Relaxed structures: In3GaSe4

Sheets with different numbers of (100) layers were taken from layered In3GaSe4, stacked as in the bulk. Indices refer to the conventional cell of the ordered crystal (Cm). On the hexagonal axes of the simpler crystal in which Ga and In aren't told apart, (100) is of the type {0001}. Each sheet stands free in vacuum, and its atoms and in-plane lattice relaxed.

In3GaSe4 (Cm), relaxed in r2SCAN+D3(BJ):
{"group": "Cm", "cell": {"a": 34.21, "b": 3.948, "c": 6.855, "beta": 101.41}, "sites": [["Ga", "2a", 0.1669, 0.5, 0.006], ["Ga", "2a", 0.417, 0, 0.0763], ["In", "2a", 0.0833, 0, 0.4174], ["In", "2a", 0.0883, 0.5, 0.927], ["In", "2a", 0.1657, 0, 0.4962], ["In", "2a", 0.3326, 0.5, 0.4997], ["In", "2a", 0.3385, 0, 0.0006], ["In", "2a", 0.415, 0.5, 0.5841], ["Se", "2a", 0.0457, 0.5, 0.2097], ["Se", "2a", 0.0483, 0, 0.7237], ["Se", "2a", 0.1995, 0, 0.8813], ["Se", "2a", 0.2032, 0.5, 0.3543], ["Se", "2a", 0.2952, 0, 0.6352], ["Se", "2a", 0.2983, 0.5, 0.1233], ["Se", "2a", 0.4494, 0.5, 0.267], ["Se", "2a", 0.453, 0, 0.7983]]}

In3GaSe4 (Cm), relaxed in rVV10:
{"group": "Cm", "cell": {"a": 34.074, "b": 4.041, "c": 7.013, "beta": 101.7}, "sites": [["Ga", "2a", 0.1676, 0.5, 0.0058], ["Ga", "2a", 0.4179, 0, 0.0781], ["In", "2a", 0.0825, 0, 0.4169], ["In", "2a", 0.0871, 0.5, 0.9247], ["In", "2a", 0.1668, 0, 0.4984], ["In", "2a", 0.3317, 0.5, 0.4984], ["In", "2a", 0.3375, 0, 0.0006], ["In", "2a", 0.4161, 0.5, 0.5842], ["Se", "2a", 0.0441, 0.5, 0.2084], ["Se", "2a", 0.0462, 0, 0.7209], ["Se", "2a", 0.2016, 0, 0.8835], ["Se", "2a", 0.2048, 0.5, 0.3558], ["Se", "2a", 0.2936, 0, 0.6337], ["Se", "2a", 0.2964, 0.5, 0.1217], ["Se", "2a", 0.4514, 0.5, 0.2692], ["Se", "2a", 0.4547, 0, 0.7997]]}

A sheet of In3GaSe4 (Cm), 1 layer, relaxed in r2SCAN+D3(BJ):
8
Lattice="6.8481 0 0 0 3.9446 0 0 0 18.3611" pbc="T T F"
Se 5.729 1.972 6.52
Se 2.215 0 6.634
In 4.561 0 7.788
In 1.091 1.972 7.971
In 4.58 0 10.553
Ga 1.081 1.972 10.608
Se 2.169 0 11.697
Se 5.79 1.972 11.836

A sheet of In3GaSe4 (Cm), 1 layer, relaxed in rVV10:
8
Lattice="6.9831 0 0 0 4.0243 0 0 0 18.3611" pbc="T T F"
Se 5.841 2.012 6.475
Se 2.26 0 6.58
In 4.648 0 7.766
In 1.118 2.012 7.946
In 4.664 0 10.578
Ga 1.106 2.012 10.629
Se 2.212 0 11.753
Se 5.903 2.012 11.881

A sheet of In3GaSe4 (Cm), 2 layers, relaxed in r2SCAN+D3(BJ):
16
Lattice="6.8522 0 0 0 3.9457 0 0 0 26.7022" pbc="T T F"
Se 5.732 1.973 6.503
Se 2.22 0 6.609
In 4.563 0 7.769
In 1.096 1.973 7.946
In 4.578 0 10.535
Ga 1.087 1.973 10.581
Se 2.168 0 11.675
Se 5.798 1.973 11.803
Se 4.496 0 14.891
Se 1.17 1.973 14.999
In 5.675 1.973 16.145
In 2.286 0 16.341
In 5.653 1.973 18.912
Ga 2.299 0 18.975
Se 1.209 1.973 20.062
Se 4.443 0 20.194

A sheet of In3GaSe4 (Cm), 2 layers, relaxed in rVV10:
16
Lattice="6.9965 0 0 0 4.0307 0 0 0 26.7022" pbc="T T F"
Se 5.854 2.015 6.472
Se 2.268 0 6.567
In 4.656 0 7.757
In 1.126 2.015 7.93
In 4.668 0 10.571
Ga 1.116 2.015 10.614
Se 2.214 0 11.746
Se 5.92 2.015 11.859
Se 4.59 0 14.834
Se 1.194 2.015 14.931
In 5.797 2.015 16.112
In 2.328 0 16.302
In 5.777 2.015 18.927
Ga 2.342 0 18.985
Se 1.235 2.015 20.105
Se 4.536 0 20.226
